Relaxed structures: LiInTe2

The Li and In atoms of LiInTe2 were arranged in different patterns on the sites that they share. All patterns used one cell of 16 atoms with 8 of these sites, and the atoms and the lattice relaxed.

LiInTe2 (P4/mmm), relaxed in PBEsol:
{"group": "P4/mmm", "cell": {"a": 4.221, "c": 5.889}, "sites": [["In", "1d", 0.5, 0.5, 0.5], ["Li", "1a", 0, 0, 0], ["Te", "1b", 0, 0, 0.5], ["Te", "1c", 0.5, 0.5, 0]]}
